Orthorhombic Hf8Zr4AlGa3 from first principles

This crystal was built from Hf2ZrAl (Pmm2; itself made from HfZr by substitution) by replacing 75% of the Al by Ga in an ordered pattern.

How was it computed?
Structure relaxed by r2SCAN in the program VASP. Relaxed separately: LDA (VASP) and the machine-learned potential PET-OMat-S.

Computing times, on virtual CPUs of a shared server
Method | k-points | One run
r2SCAN (VASP) | 5×5×5 | not given
r2SCAN (GPAW) | 5×5×5 | 48 min on 8 CPUs
LDA (VASP) | 5×5×5 | not given
PET-OMat-S | n/a | under 1 s on 1 CPU
One run is the wall time to compute the 16-atom cell from scratch, at fixed geometry with those k-points, plus any analysis of its bands, orbitals and charges, which differs between methods.

A machine-learned potential finds that this structure, once disturbed, distorts and gains at least 11 meV per atom. The density of states is a broadened average over interpolated bands, and can be 20% or more from the value at the Fermi level itself.

Where are the atoms?
The crystal is orthorhombic, Fmm2 (No. 42), with a = 9.926 Å, b = 12.586 Å, c = 10.563 Å. Its sites are Ga 8c (0, 0.2459, 0.1200), 4a (0, 0, 0.6214); Al 4a (0, 0, 0.1189); Zr 8c (0, 0.1244, 0.3645), 8c (0, 0.3738, 0.3623); Hf 8b (1/4, 1/4, 0.2954), 8d (0.250, 0, 0.2964), 16e (0.252, 0.1252, 0.0540).

What is known of its stability?
At 0 K, PET-OMat-S finds it unstable against strain.

What does the calculation predict?
Method | Formation energy (eV/atom) | Volume per atom (Å³) | Density of states within 0.4 eV of E_F (states/eV per atom)
r2SCAN | −0.166 | 20.62 | 0.87
LDA | −0.192 | 19.41 | 0.91
PET-OMat-S | −0.150 | 20.88 | n/a

It has no band gap in r2SCAN, and the states at the Fermi level are mainly Hf d and Zr d.